Crystal record: ScAgSn2O6 (I-42m)

ScAgSn2O6 was modelled from ScAgTi2O6 (I-42m; itself made from CaTiO3 by substitution) by replacing Ti by Sn.

Method
PBEsol: plane-wave DFT (VASP), gave the structure
PET-OMat-S: machine-learned potential, relaxed for itself

Computing times, on virtual CPUs of a shared server
Method | k-points | One run
PBEsol (VASP) | 8×8×8 | 2.6 min on 2 CPUs
PET-OMat-S | n/a | under 1 s on 1 CPU
One run is the wall time to compute the 10-atom cell from scratch, at fixed geometry with those k-points, plus any analysis of its bands, orbitals and charges, which differs between methods.

A machine-learned potential finds that this structure, once disturbed, distorts and gains at least 137 meV per atom.

Structure
The crystal is tetragonal, I-42m (No. 121), with a = 5.460 Å, c = 8.103 Å. Its sites are O 8i (0.335, 0.335, 0.288), 4c (0, 1/2, 0); Sc 2a (0, 0, 0); Sn 4d (0, 1/2, 1/4); Ag 2b (0, 0, 1/2). Sc has 4 O at 2.14 Å; Ag has 8 O at 2.66 to 2.73 Å; Sn has 6 O at 2.03 to 2.06 Å.

Stability
At 0 K, PET-OMat-S finds it unstable, with imaginary vibration at the zone centre (down to 261i cm⁻¹).

Properties
Band gap (eV): PBEsol gives 1.16
Formation energy (eV/atom): PBEsol gives −1.734
Volume per atom (Å³): PBEsol gives 12.08, PET-OMat-S gives 12.54
Harmonic-mean electron mass (m_e): PBEsol gives 0.299

In PBEsol the gap is indirect; the valence edge is mainly Ag d and O p; the conduction edge is mainly Sn s and O s.